Relaxed structures: In3Ga3P2Sb4

One point defect at a time was put into In3Ga3P2Sb4: P vacancy (site 1 of 2); Sb-on-Ga antisite (next to 2 P and 2 Sb). The perfect cell has 36 atoms. Its lattice was held, and the atoms relaxed.

In3Ga3P2Sb4 (Cm), relaxed in r2SCAN:
{"group": "Cm", "cell": {"a": 14.48, "b": 4.325, "c": 12.278, "beta": 115.56}, "sites": [["Ga", "2a", 0.0029, 0, 0.0212], ["Ga", "2a", 0.1597, 0.5, 0.3334], ["Ga", "2a", 0.3188, 0, 0.6473], ["In", "2a", 0.0143, 0, 0.495], ["In", "2a", 0.162, 0.5, 0.8324], ["In", "2a", 0.3475, 0, 0.1681], ["P", "2a", 0.0097, 0.5, 0.1333], ["P", "2a", 0.1699, 0, 0.4476], ["Sb", "2a", 0.1608, 0, 0.9688], ["Sb", "2a", 0.3275, 0.5, 0.2949], ["Sb", "2a", 0.337, 0.5, 0.7893], ["Sb", "2a", 0.4899, 0, 0.6187]]}

In3Ga3P2Sb4 (Cm), relaxed in PBEsol:
{"group": "Cm", "cell": {"a": 14.415, "b": 4.299, "c": 12.223, "beta": 115.57}, "sites": [["Ga", "2a", 0.0023, 0, 0.0218], ["Ga", "2a", 0.1589, 0.5, 0.3336], ["Ga", "2a", 0.3179, 0, 0.6469], ["In", "2a", 0.0148, 0, 0.4947], ["In", "2a", 0.1625, 0.5, 0.8322], ["In", "2a", 0.3482, 0, 0.1681], ["P", "2a", 0.01, 0.5, 0.1329], ["P", "2a", 0.17, 0, 0.447], ["Sb", "2a", 0.1608, 0, 0.9693], ["Sb", "2a", 0.3271, 0.5, 0.2952], ["Sb", "2a", 0.3379, 0.5, 0.7895], ["Sb", "2a", 0.4895, 0, 0.6186]]}

A neutral P vacancy (site 1 of 2) in In3Ga3P2Sb4 (Cm), 36-atom cell, relaxed in r2SCAN:
35
Lattice="7.2398 -6.4876 -0.0139 7.2398 6.4876 -0.0139 -5.2755 0 11.0864" pbc="T T T"
Sb 4.835 -2.183 0.311
Sb 11.987 0 0.338
Sb 4.835 2.183 0.311
In 4.041 0 1.799
In 4.106 -4.318 1.981
In 4.106 4.318 1.981
Sb 8.525 -2.233 2.275
Sb 1.289 0 2.317
Sb 8.525 2.233 2.275
Ga 8.102 0 3.646
Ga 0.718 -2.12 3.939
Ga 0.718 2.12 3.939
Sb 5.48 0 4.152
Sb 5.35 -4.784 4.501
Sb 5.35 4.784 4.501
In 4.491 -2.244 5.534
In 4.491 2.244 5.534
P 1.977 -2.08 6.094
In 9.218 0 6.06
P 1.977 2.08 6.094
Ga 1.449 0 7.325
Ga 1.631 -4.167 7.375
Sb -1.294 0 7.373
Ga 1.631 4.167 7.375
Sb 6.175 -2.194 7.769
Sb 6.175 2.194 7.769
In 5.126 -4.399 9.123
In 5.098 0 9.134
In 5.126 4.399 9.123
P 2.61 -4.285 9.625
P 2.567 0 9.569
P 2.61 4.285 9.625
Ga 2.148 -2.176 10.831
Ga 9.299 0 10.829
Ga 2.148 2.176 10.831

A neutral P vacancy (site 1 of 2) in In3Ga3P2Sb4 (Cm), 36-atom cell, relaxed in PBEsol:
35
Lattice="7.2077 -6.4482 -0.0146 7.2077 6.4482 -0.0146 -5.2533 0 11.036" pbc="T T T"
Sb 4.813 -2.173 0.307
Sb 11.921 0 0.341
Sb 4.813 2.173 0.307
In 4.015 0 1.804
In 4.081 -4.281 1.992
In 4.081 4.281 1.992
Sb 8.473 -2.232 2.266
Sb 1.264 0 2.308
Sb 8.473 2.232 2.266
Ga 8.106 0 3.638
Ga 0.687 -2.101 3.932
Ga 0.687 2.101 3.932
Sb 5.487 0 4.14
Sb 5.285 -4.799 4.518
Sb 5.285 4.799 4.518
In 4.459 -2.229 5.496
In 4.459 2.229 5.496
In 9.322 0 6.006
P 1.958 -2.063 6.063
P 1.958 2.063 6.063
Ga 1.645 -4.149 7.328
Sb -1.309 0 7.309
Ga 1.435 0 7.295
Ga 1.645 4.149 7.328
Sb 6.164 -2.185 7.718
Sb 6.164 2.185 7.718
In 5.097 -4.38 9.079
In 5.074 0 9.075
In 5.097 4.38 9.079
P 2.554 0 9.523
P 2.592 -4.263 9.58
P 2.592 4.263 9.58
Ga 2.144 -2.158 10.775
Ga 9.254 0 10.772
Ga 2.144 2.158 10.775

A neutral Sb-on-Ga antisite (next to 2 P and 2 Sb) in In3Ga3P2Sb4 (Cm), 36-atom cell, relaxed in r2SCAN:
36
Lattice="7.2398 -6.4876 -0.0139 7.2398 6.4876 -0.0139 -5.2755 0 11.0864" pbc="T T T"
Sb 4.716 -2.134 0.326
Sb 4.716 2.134 0.326
Sb 12.026 0 0.351
In 4.028 -4.293 1.857
In 3.97 0 1.873
In 4.028 4.293 1.857
Sb 8.489 -2.14 2.298
Sb 8.489 2.14 2.298
Sb 1.261 0 2.58
Ga 8.04 0 3.913
Ga 0.74 -2.224 3.952
Ga 0.74 2.224 3.952
Sb 5.356 -4.31 4.236
Sb 5.401 0 4.199
Sb 5.356 4.31 4.236
In 4.35 -2.132 5.579
In 11.614 0 5.584
In 4.35 2.132 5.579
P 1.849 -2.146 6.107
P 9.122 0 6.132
P 1.849 2.146 6.107
Ga 1.418 -4.244 7.348
Ga 1.418 4.244 7.348
Ga 1.357 0 7.39
Sb 6.041 -2.158 7.763
Sb 6.041 2.158 7.763
Sb -1.284 0 7.871
In 5.02 -4.256 9.196
In 5.118 0 9.186
In 5.02 4.256 9.196
P 2.495 -4.006 9.509
P 2.495 4.006 9.509
P 2.563 0 9.573
Ga 2.003 -2.027 10.795
Sb -4.96 0 10.81
Ga 2.003 2.027 10.795

A neutral Sb-on-Ga antisite (next to 2 P and 2 Sb) in In3Ga3P2Sb4 (Cm), 36-atom cell, relaxed in PBEsol:
36
Lattice="7.2077 -6.4482 -0.0146 7.2077 6.4482 -0.0146 -5.2533 0 11.036" pbc="T T T"
Sb 4.69 -2.118 0.318
Sb 11.987 0 0.34
Sb 4.69 2.118 0.318
In 4.01 -4.271 1.847
In 4.01 4.271 1.847
In 3.936 0 1.87
Sb 8.449 -2.124 2.281
Sb 8.449 2.124 2.281
Sb 1.239 0 2.572
Ga 0.744 -2.219 3.939
Ga 8.018 0 3.898
Ga 0.744 2.219 3.939
Sb 5.336 -4.281 4.22
Sb 5.385 0 4.175
Sb 5.336 4.281 4.22
In 4.318 -2.114 5.553
In 11.56 0 5.564
In 4.318 2.114 5.553
P 1.836 -2.135 6.088
P 9.08 0 6.109
P 1.836 2.135 6.088
Ga 1.42 -4.228 7.305
Ga 1.42 4.228 7.305
Ga 1.362 0 7.354
Sb 6.017 -2.146 7.719
Sb 6.017 2.146 7.719
Sb -1.272 0 7.841
In 5.094 0 9.145
In 4.981 -4.228 9.151
In 4.981 4.228 9.151
P 2.471 -3.992 9.468
P 2.556 0 9.53
P 2.471 3.992 9.468
Ga 1.994 -2.012 10.749
Ga 1.994 2.012 10.749
Sb -4.916 0 10.751
